Relaxed structures: LaBrCl2

In LaBrCl2, every La atom was replaced by Ce, Pr, Gd or Bi. Each began in the structure of LaBrCl2, and the atoms and the lattice relaxed within its symmetry.

LaBrCl2 (Pm), relaxed in r2SCAN (VASP):
{"group": "Pm", "cell": {"a": 7.595, "b": 4.416, "c": 7.701, "beta": 118.63}, "sites": [["Br", "1a", 0.3655, 0, 0.0871], ["Br", "1a", 0.9211, 0, 0.2838], ["Cl", "1a", 0.7001, 0, 0.6079], ["Cl", "1b", 0.0821, 0.5, 0.685], ["Cl", "1b", 0.3226, 0.5, 0.4127], ["Cl", "1b", 0.6002, 0.5, 0.9127], ["La", "1a", 0.3393, 0, 0.6724], ["La", "1b", 0.6692, 0.5, 0.3385]]}

LaBrCl2 (Pm), relaxed in PBE+D3 (SIESTA):
{"group": "Pm", "cell": {"a": 7.511, "b": 4.456, "c": 7.632, "beta": 118.48}, "sites": [["Br", "1a", 0.3588, 0, 0.0872], ["Br", "1a", 0.922, 0, 0.2773], ["Cl", "1a", 0.7047, 0, 0.6121], ["Cl", "1b", 0.0813, 0.5, 0.6906], ["Cl", "1b", 0.3176, 0.5, 0.4088], ["Cl", "1b", 0.6063, 0.5, 0.9128], ["La", "1a", 0.3394, 0, 0.6736], ["La", "1b", 0.6698, 0.5, 0.3376]]}

GdBrCl2 (Pm), held on the lattice of LaBrCl2, spin-polarized, relaxed in PBEsol (VASP):
{"group": "Pm", "cell": {"a": 7.496, "b": 4.354, "c": 7.587, "beta": 118.73}, "sites": [["Br", "1a", 0.3799, 0, 0.0883], ["Br", "1a", 0.9176, 0, 0.2951], ["Cl", "1a", 0.6909, 0, 0.5989], ["Cl", "1b", 0.0845, 0.5, 0.6783], ["Cl", "1b", 0.3286, 0.5, 0.418], ["Cl", "1b", 0.5896, 0.5, 0.9077], ["Gd", "1a", 0.3398, 0, 0.6712], ["Gd", "1b", 0.6692, 0.5, 0.3425]]}
